Relaxed structures: Hf2TiVO8

In Hf2TiVO8, one Hf atom in 4 (site 2 of 2) was replaced by Nb, In or Er. All runs used one cell of 24 atoms, in which the atoms and the lattice relaxed.

Hf2TiVO8 (Pm), spin-polarized, relaxed in PBE (VASP):
{"group": "Pm", "cell": {"a": 6.223, "b": 3.881, "c": 9.236, "beta": 91.95}, "sites": [["Hf", "1a", 0.988, 0, 0.6486], ["Hf", "1b", 0.0145, 0.5, 0.354], ["O", "1a", 0.0502, 0, 0.4225], ["O", "1a", 0.2498, 0, 0.7617], ["O", "1a", 0.5104, 0, 0.077], ["O", "1a", 0.7368, 0, 0.7776], ["O", "1b", 0.2647, 0.5, 0.2301], ["O", "1b", 0.4827, 0.5, 0.9146], ["O", "1b", 0.7524, 0.5, 0.237], ["O", "1b", 0.9479, 0.5, 0.5817], ["Ti", "1b", 0.5031, 0.5, 0.1242], ["V", "1a", 0.4996, 0, 0.871]]}

Hf2TiVO8 (Pm), spin-polarized, relaxed in TPSS (VASP):
{"group": "Pm", "cell": {"a": 6.246, "b": 3.882, "c": 9.206, "beta": 91.95}, "sites": [["Hf", "1a", 0.0137, 0, 0.3539], ["Hf", "1b", 0.9891, 0.5, 0.6487], ["O", "1a", 0.2639, 0, 0.2307], ["O", "1a", 0.4829, 0, 0.9134], ["O", "1a", 0.752, 0, 0.2371], ["O", "1a", 0.9502, 0, 0.5818], ["O", "1b", 0.0483, 0.5, 0.4222], ["O", "1b", 0.2493, 0.5, 0.7625], ["O", "1b", 0.5096, 0.5, 0.0775], ["O", "1b", 0.7379, 0.5, 0.7772], ["Ti", "1a", 0.5026, 0, 0.1243], ["V", "1b", 0.5003, 0.5, 0.8708]]}

Nb substituting for Hf (site 2 of 2) in Hf2TiVO8 (Pm), 1 in 4, spin-polarized, relaxed in PBE (VASP):
24
Lattice="-6.2856 3.9359 -0.0012 6.2856 3.9359 0.0012 0.0047 3.9359 -9.0002" pbc="T T T"
O -3.133 7.872 -8.212
O 3.152 7.872 -8.211
Ti -3.128 5.904 -7.913
Ti 3.152 5.904 -7.913
O -1.495 5.904 -6.889
O 1.531 5.904 -6.87
O -1.601 9.84 -6.929
O 1.639 9.84 -6.904
Hf 0.011 9.84 -5.861
Nb 0.011 5.904 -5.84
O 0.007 3.979 -5.312
O 0.007 7.829 -5.312
O -0.003 1.968 -3.764
O -0.001 5.904 -3.774
Hf -0.006 3.93 -3.133
Hf -0.006 7.878 -3.133
O -1.608 3.935 -2.066
O 4.678 3.937 -2.065
O -4.704 3.937 -2.047
O 1.582 3.935 -2.046
V -3.15 3.935 -1.126
V 3.135 3.936 -1.125
O -3.139 5.904 -0.781
O 3.127 5.904 -0.778

In substituting for Hf (site 2 of 2) in Hf2TiVO8 (Pm), 1 in 4, spin-polarized, relaxed in PBE (VASP) (doubtful):
24
Lattice="-6.1108 3.81 0.1672 6.1106 3.8097 -0.1675 0.2438 3.8103 -9.5123" pbc="T T T"
O 3.42 7.641 -8.937
O -2.691 7.608 -8.768
Ti 3.301 5.72 -8.413
Ti -2.847 5.72 -8.186
O 1.779 5.72 -7.579
O 1.709 9.529 -7.45
O 4.732 5.72 -7.258
O -1.515 5.719 -7.054
In 0.313 5.72 -6.133
Hf 0.271 9.53 -6.092
O 0.618 3.777 -5.36
O 0.617 7.663 -5.36
O -0.394 1.91 -3.981
O -0.364 5.72 -3.881
Hf -0.022 3.813 -3.354
Hf -0.022 7.628 -3.354
O 1.571 3.768 -2.269
O 4.493 3.853 -2.24
O -1.617 3.777 -2.074
O -4.54 3.863 -2.103
V 3.077 3.841 -1.288
V -3.033 3.787 -1.12
O 2.927 5.719 -0.962
O -3.088 5.719 -0.741
